Relaxed structures: Gd2B3C2

Films of Gd2B3C2 were cut with (010) or (100) faces. Each has the bulk's composition, and bare surfaces. The in-plane lattice was held at the bulk's, and all atoms relaxed.

The (010) surface of Gd2B3C2 (Cmmm), 13.6 Å film, spin-polarized, relaxed in r2SCAN:
14
Lattice="3.7234 0 0 0 3.4239 0 0 0 25.7697" pbc="T T F"
B 1.862 0 6.647
Gd 0 1.712 7.107
C 1.862 0 8.071
B 1.862 0 9.524
C 1.862 0 10.933
Gd 0 1.712 11.246
B 1.862 0 12.462
B 1.862 1.712 13.307
Gd 0 0 14.524
C 1.862 1.712 14.837
B 1.862 1.712 16.246
C 1.862 1.712 17.699
Gd 0 0 18.663
B 1.862 1.712 19.123

The (100) surface of Gd2B3C2 (Cmmm), 8.5 Å film, spin-polarized, relaxed in PBEsol:
35
Lattice="13.6456 0 0 0 3.665 0 0 0 19.7668" pbc="T T F"
Gd 4.832 0 6.496
Gd 8.814 0 6.496
B 0 1.833 6.483
C 1.447 1.833 6.48
C 12.199 1.833 6.48
B 2.868 1.833 6.757
B 10.778 1.833 6.757
C 5.368 1.833 8.095
B 6.823 1.833 8.08
C 8.277 1.833 8.095
Gd 1.731 0 8.171
Gd 11.914 0 8.171
B 3.819 1.833 8.221
B 9.827 1.833 8.221
Gd 4.975 0 9.883
Gd 8.67 0 9.883
B 0 1.833 9.883
C 1.442 1.833 9.883
B 2.967 1.833 9.883
B 10.678 1.833 9.883
C 12.204 1.833 9.883
B 3.819 1.833 11.546
B 9.827 1.833 11.546
Gd 1.731 0 11.596
Gd 11.914 0 11.596
C 5.368 1.833 11.672
B 6.823 1.833 11.686
C 8.277 1.833 11.672
B 2.868 1.833 13.01
B 10.778 1.833 13.01
Gd 4.832 0 13.27
Gd 8.814 0 13.27
B 0 1.833 13.284
C 1.447 1.833 13.287
C 12.199 1.833 13.287

The (100) surface of Gd2B3C2 (Cmmm), 8.5 Å film, spin-polarized, relaxed in r2SCAN:
35
Lattice="13.6772 0 0 0 3.7234 0 0 0 19.7668" pbc="T T F"
Gd 4.857 0 6.452
Gd 8.821 0 6.452
B 0 1.862 6.454
C 1.443 1.862 6.46
C 12.234 1.862 6.46
B 2.862 1.862 6.724
B 10.815 1.862 6.724
C 5.389 1.862 8.071
B 6.839 1.862 8.079
C 8.288 1.862 8.071
Gd 1.735 0 8.155
Gd 11.943 0 8.155
B 3.834 1.862 8.19
B 9.843 1.862 8.19
Gd 4.989 0 9.883
Gd 8.688 0 9.883
B 0 1.862 9.883
C 1.438 1.862 9.883
B 2.96 1.862 9.883
B 10.717 1.862 9.883
C 12.239 1.862 9.883
Gd 1.735 0 11.612
Gd 11.943 0 11.612
B 3.834 1.862 11.577
B 9.843 1.862 11.577
C 5.389 1.862 11.696
B 6.839 1.862 11.687
C 8.288 1.862 11.696
B 2.862 1.862 13.043
B 10.815 1.862 13.043
Gd 4.857 0 13.315
Gd 8.821 0 13.315
B 0 1.862 13.312
C 1.443 1.862 13.306
C 12.234 1.862 13.306
